Ca3CrGaO6 (R-3c)

The starting structure is that of Ca3CuRhO6 (C2/c), with Cu replaced by Cr, and Rh replaced by Ga.

VASP relaxed the atoms and the lattice in PBE+U, with PBE PAW potentials (O, Ca_pv, Cr_pv, Ga_d), a 520 eV cutoff, Gaussian smearing of 0.05 eV, U = 3.7 eV on Cr d and 4×4×4 k-points along the computed cell's own vectors. r2SCAN was run once at that geometry, with no U, from the same starting spins. Its potential for Cr has the 3p shell in the core. The spins are collinear and spin–orbit coupling is left out, so no moment has an orbital part. An atom's moment is the part within a sphere round it, so the atoms' moments needn't add up to the cell's. In a test, such moments on V to Ni lay typically 0.2 to 0.4 μB from measured ordered moments. In a test, a search of spin orders like the one below ended with antiparallel spins for three in four known antiferromagnets, and with parallel ones for seven in eight ferromagnets.

Computing times, on virtual CPUs of a shared Intel Xeon server
Method | k-points | Work | Runs | Total CPU time
PBE+U (VASP) | 4×4×4 | 1 cell of 22 atoms, relaxed | 4 | 1.9 h
r2SCAN (VASP) | 4×4×4 | 1 cell of 22 atoms, fixed geometry | 1 | 45 min
A total includes any relaxation, mostly from another method's geometry, and further runs for band edges, spin states, other properties or references, whose cells and meshes can differ.

The PBE+U formation energy is against the pure elements, each relaxed by the same method but with no U on Cr. It includes the fitted corrections of Wang et al. (2021) that the Materials Project uses: −0.687 eV for each O and −1.999 eV for each Cr. In a test on known compounds, such values lay typically 0.05 eV per atom from measured enthalpies, and over 0.18 in one case of ten. It doesn't show whether the crystal is stable against other compounds.

The crystal is trigonal (R-3c). Its 22-atom cell in POSCAR format:
Ca3CrGaO6
1.0
4.4548 -4.6379 -0.1157
4.4548 4.6379 -0.1157
-0.2036 0 6.4286
O Ca Cr Ga
12 6 2 2
Direct
0.2027 0.033 0.9111
0.533 0.9111 0.7027
0.033 0.2027 0.4111
0.967 0.7973 0.5889
0.2973 0.5889 0.467
0.5889 0.2973 0.967
0.9111 0.533 0.2027
0.7973 0.967 0.0889
0.467 0.0889 0.2973
0.4111 0.7027 0.033
0.7027 0.4111 0.533
0.0889 0.467 0.7973
0.3883 0.25 0.6117
0.25 0.3883 0.1117
0.8883 0.1117 0.75
0.6117 0.75 0.3883
0.1117 0.8883 0.25
0.75 0.6117 0.8883
0.75 0.25 0.25
0.25 0.75 0.75
0.5 0 0
0 0.5 0.5

Spin moments in μB, in the same order of atoms:
PBE+U: 0.02 0.02 −0.02 0.02 0.02 −0.02 −0.02 −0.02 −0.02 0.02 −0.02 0.02 −0.01 0.01 0.01 0.01 −0.01 −0.01 2.95 −2.95 0.00 0.00
r2SCAN: 0.01 0.01 −0.01 0.01 0.01 −0.01 −0.01 −0.01 −0.01 0.01 −0.01 0.01 −0.01 0.01 0.01 0.01 −0.01 −0.01 2.87 −2.87 0.00 0.00

Property | Method and value
Net spin moment of the 22-atom cell | PBE+U gives 0.00 μB, r2SCAN gives 0.00 μB
Formation energy | PBE+U gives −2.814 eV/atom
Volume | PBE+U gives 12.06 Å³ per atom

In PBE+U the state given has antiparallel spins that cancel, and a gap at the computed k-points. Its spins started with sizes of 4 μB on Cr. The crystal was first relaxed from a start with parallel spins, and one other pattern of signs was then tried at that geometry. That lay 1 meV per atom of Cr below the first state, so it was relaxed in its turn and is the one given. The first had parallel spins, with a net moment of 6.00 μB for this cell. So small a difference leaves the true order open. The relaxation kept the symmetry of the atoms and their starting spins. Any distortions of under 0.02 Å were then averaged out. The crystal started in the space group C2/c and ended in R-3c. That change may belong to this one state at 0 K, and need not be seen in a sample.